Relaxed structures: Ti3AlC

In Ti3AlC, a fraction x of the Al atoms was replaced by Ga. Every composition used one cell of 10 atoms with 2 of these sites, and the atoms and the lattice relaxed.

Ti6AlGaC2 (Fm-3m), relaxed in PBEsol (Quantum ESPRESSO):
{"group": "Fm-3m", "cell": {"a": 8.257}, "sites": [["Al", "4b", 0, 0, 0.5], ["C", "8c", 0.25, 0.25, 0.25], ["Ga", "4a", 0, 0, 0], ["Ti", "24d", 0, 0.25, 0.25]]}

Ti6AlGaC2 (Fm-3m), relaxed in LDA (GPAW):
{"group": "Fm-3m", "cell": {"a": 8.191}, "sites": [["Al", "4b", 0, 0, 0.5], ["C", "8c", 0.25, 0.25, 0.25], ["Ga", "4a", 0, 0, 0], ["Ti", "24d", 0, 0.25, 0.25]]}

Ti6AlGaC2 (Fm-3m), relaxed in BEEF-vdW (VASP):
{"group": "Fm-3m", "cell": {"a": 8.341}, "sites": [["Al", "4b", 0, 0, 0.5], ["C", "8c", 0.25, 0.25, 0.25], ["Ga", "4a", 0, 0, 0], ["Ti", "24d", 0, 0.25, 0.25]]}

Ti3GaC (Pm-3m), relaxed in BEEF-vdW (VASP):
{"group": "Pm-3m", "cell": {"a": 4.163}, "sites": [["C", "1b", 0.5, 0.5, 0.5], ["Ga", "1a", 0, 0, 0], ["Ti", "3c", 0, 0.5, 0.5]]}
